Relaxed structures: BaMnAl3

One point defect at a time was put into BaMnAl3: Al vacancy; Ba-on-Al antisite. The perfect cell has 40 atoms. Its lattice was held, and the atoms relaxed.

BaMnAl3 (Pm-3m), relaxed in PBEsol:
{"group": "Pm-3m", "cell": {"a": 4.716}, "sites": [["Al", "3c", 0, 0.5, 0.5], ["Ba", "1a", 0, 0, 0], ["Mn", "1b", 0.5, 0.5, 0.5]]}

A neutral Al vacancy in BaMnAl3 (Pm-3m), 40-atom cell, spin-polarized, relaxed in PBEsol:
{"group": "P4/mmm", "cell": {"a": 9.433, "c": 9.433}, "sites": [["Al", "1b", 0, 0, 0.5], ["Al", "1c", 0.5, 0.5, 0], ["Al", "1d", 0.5, 0.5, 0.5], ["Al", "2e", 0, 0.5, 0.5], ["Al", "2f", 0, 0.5, 0], ["Al", "8s", 0, 0.2534, 0.2617], ["Al", "8t", 0.2503, 0.5, 0.2452], ["Ba", "4j", 0.2388, 0.2388, 0], ["Ba", "4k", 0.2546, 0.2546, 0.5], ["Mn", "2g", 0, 0, 0.2453], ["Mn", "2h", 0.5, 0.5, 0.2497], ["Mn", "4i", 0, 0.5, 0.2502]]}

A neutral Al vacancy in BaMnAl3 (Pm-3m), 40-atom cell, spin-polarized, relaxed in r2SCAN (doubtful):
{"group": "P4/mmm", "cell": {"a": 9.514, "c": 9.514}, "sites": [["Al", "1b", 0, 0, 0.5], ["Al", "1c", 0.5, 0.5, 0], ["Al", "1d", 0.5, 0.5, 0.5], ["Al", "2e", 0, 0.5, 0.5], ["Al", "2f", 0, 0.5, 0], ["Al", "8s", 0, 0.2553, 0.2664], ["Al", "8t", 0.2508, 0.5, 0.2439], ["Ba", "4j", 0.2366, 0.2366, 0], ["Ba", "4k", 0.2564, 0.2564, 0.5], ["Mn", "2g", 0, 0, 0.2353], ["Mn", "2h", 0.5, 0.5, 0.2496], ["Mn", "4i", 0, 0.5, 0.2495]]}

A neutral Ba-on-Al antisite in BaMnAl3 (Pm-3m), 40-atom cell, relaxed in PBEsol:
{"group": "P4/mmm", "cell": {"a": 9.433, "c": 9.433}, "sites": [["Al", "1b", 0, 0, 0.5], ["Al", "1c", 0.5, 0.5, 0], ["Al", "1d", 0.5, 0.5, 0.5], ["Al", "2e", 0, 0.5, 0.5], ["Al", "2f", 0, 0.5, 0], ["Al", "8s", 0, 0.2536, 0.2603], ["Al", "8t", 0.2499, 0.5, 0.2492], ["Ba", "1a", 0, 0, 0], ["Ba", "4j", 0.2527, 0.2527, 0], ["Ba", "4k", 0.2529, 0.2529, 0.5], ["Mn", "2g", 0, 0, 0.2608], ["Mn", "2h", 0.5, 0.5, 0.2495], ["Mn", "4i", 0, 0.5, 0.2509]]}

A neutral Ba-on-Al antisite in BaMnAl3 (Pm-3m), 40-atom cell, relaxed in r2SCAN:
{"group": "P4/mmm", "cell": {"a": 9.514, "c": 9.514}, "sites": [["Al", "1b", 0, 0, 0.5], ["Al", "1c", 0.5, 0.5, 0], ["Al", "1d", 0.5, 0.5, 0.5], ["Al", "2e", 0, 0.5, 0.5], ["Al", "2f", 0, 0.5, 0], ["Al", "8s", 0, 0.2536, 0.2602], ["Al", "8t", 0.2498, 0.5, 0.2495], ["Ba", "1a", 0, 0, 0], ["Ba", "4j", 0.2532, 0.2532, 0], ["Ba", "4k", 0.2524, 0.2524, 0.5], ["Mn", "2g", 0, 0, 0.2626], ["Mn", "2h", 0.5, 0.5, 0.2495], ["Mn", "4i", 0, 0.5, 0.251]]}
